Relaxed structures: InAl2N3

Biaxial strain was applied to InAl2N3 in the (010) plane. Positive strain is tensile. Indices refer to the conventional cell of the ordered crystal (Cc). The atoms and the rest of the lattice relaxed, so that the only stress is the imposed one.

InAl2N3 (Cc), -1.5% biaxial strain in the (010) plane, relaxed in PBEsol (VASP):
{"group": "Cc", "cell": {"a": 9.592, "b": 5.701, "c": 6.016, "beta": 121.47}, "sites": [["Al", "4a", 0.2489, 0.4164, 0.5093], ["Al", "4a", 0.4167, 0.0793, 0.9924], ["In", "4a", 0.0804, 0.094, 0.9904], ["N", "4a", 0.04, 0.4488, 0.8612], ["N", "4a", 0.2331, 0.1052, 0.4016], ["N", "4a", 0.3609, 0.4005, 0.8851]]}

InAl2N3 (Cc), -0.75% biaxial strain in the (010) plane, relaxed in PBEsol (VASP):
{"group": "Cc", "cell": {"a": 9.665, "b": 5.669, "c": 6.062, "beta": 121.47}, "sites": [["Al", "4a", 0.2488, 0.4169, 0.5089], ["Al", "4a", 0.417, 0.0791, 0.9932], ["In", "4a", 0.0809, 0.0925, 0.9922], ["N", "4a", 0.0398, 0.4495, 0.861], ["N", "4a", 0.233, 0.1038, 0.4012], ["N", "4a", 0.3604, 0.4015, 0.8835]]}

InAl2N3 (Cc), +0.75% biaxial strain in the (010) plane, relaxed in PBEsol (VASP):
{"group": "Cc", "cell": {"a": 9.811, "b": 5.609, "c": 6.154, "beta": 121.47}, "sites": [["Al", "4a", 0.0824, 0.4212, 0.5055], ["Al", "4a", 0.2512, 0.0823, 0.9917], ["In", "4a", 0.4182, 0.4101, 0.5045], ["N", "4a", 0.1403, 0.0964, 0.6194], ["N", "4a", 0.2674, 0.3989, 0.0997], ["N", "4a", 0.4604, 0.0489, 0.6393]]}

InAl2N3 (Cc), +1.5% biaxial strain in the (010) plane, relaxed in PBEsol (VASP):
{"group": "Cc", "cell": {"a": 9.884, "b": 5.581, "c": 6.199, "beta": 121.47}, "sites": [["Al", "4a", 0.0822, 0.4213, 0.5049], ["Al", "4a", 0.2512, 0.0819, 0.992], ["In", "4a", 0.4178, 0.4113, 0.503], ["N", "4a", 0.1406, 0.0953, 0.6206], ["N", "4a", 0.2676, 0.4003, 0.1], ["N", "4a", 0.4606, 0.0482, 0.6395]]}

InAl2N3 (Cc), +1.5% biaxial strain in the (010) plane, other dimensions held, relaxed in PBEsol (VASP):
{"group": "Cc", "cell": {"a": 9.884, "b": 5.639, "c": 6.199, "beta": 121.47}, "sites": [["Al", "4a", 0.0824, 0.4212, 0.5051], ["Al", "4a", 0.2513, 0.0823, 0.9923], ["In", "4a", 0.418, 0.4105, 0.5039], ["N", "4a", 0.1403, 0.0963, 0.6199], ["N", "4a", 0.2675, 0.3993, 0.0998], ["N", "4a", 0.4605, 0.0491, 0.639]]}
